Relaxed structures: SnGe

One point defect at a time was put into SnGe: Ge interstitial; B interstitial. The perfect cell has 36 atoms. Its lattice was held, and the atoms relaxed.

SnGe (P-3m1), relaxed in LDA:
{"group": "P-3m1", "cell": {"a": 3.863, "c": 7.074}, "sites": [["Ge", "2d", "1/3", "2/3", 0.2494], ["Sn", "1a", 0, 0, 0], ["Sn", "1b", 0, 0, 0.5]]}

A neutral Ge interstitial in SnGe (P-3m1), 36-atom cell, relaxed in LDA:
{"group": "R3m", "cell": {"a": 11.59, "c": 21.223}, "sites": [["Ge", "3a", 0, 0, 0.0295], ["Ge", "3a", 0, 0, 0.3455], ["Ge", "3a", 0, 0, 0.4645], ["Ge", "3a", 0, 0, 0.6861], ["Ge", "9b", 0.102, 0.551, 0.1907], ["Ge", "9b", 0.1022, 0.2045, 0.2001], ["Ge", "9b", 0.1104, 0.2208, 0.8579], ["Ge", "18c", 0.0027, 0.3226, 0.6896], ["Sn", "9b", 0.1966, 0.3933, 0.1058], ["Sn", "9b", 0.2143, 0.1071, 0.9444], ["Sn", "9b", 0.2154, 0.4307, 0.947], ["Sn", "9b", 0.2189, 0.1095, 0.7742], ["Sn", "9b", 0.2212, 0.1106, 0.6026], ["Sn", "9b", 0.2213, 0.4426, 0.7765]]}

A neutral B interstitial in SnGe (P-3m1), 36-atom cell, relaxed in LDA:
{"group": "R3m", "cell": {"a": 11.59, "c": 21.223}, "sites": [["B", "3a", 0, 0, 0.2519], ["Ge", "9b", 0.1057, 0.2114, 0.2506], ["Ge", "9b", 0.106, 0.553, 0.2551], ["Ge", "9b", 0.1101, 0.555, 0.5873], ["Ge", "9b", 0.2124, 0.4248, 0.7502], ["Ge", "9b", 0.2151, 0.4302, 0.0894], ["Ge", "9b", 0.2207, 0.4415, 0.419], ["Sn", "3a", 0, 0, 0.1398], ["Sn", "3a", 0, 0, 0.3634], ["Sn", "3a", 0, 0, 0.5125], ["Sn", "3a", 0, 0, 0.6721], ["Sn", "3a", 0, 0, 0.8345], ["Sn", "3a", 0, 0, 0.9953], ["Sn", "18c", 0.0005, 0.3353, 0.5049], ["Sn", "18c", 0.0017, 0.3274, 0.3346]]}
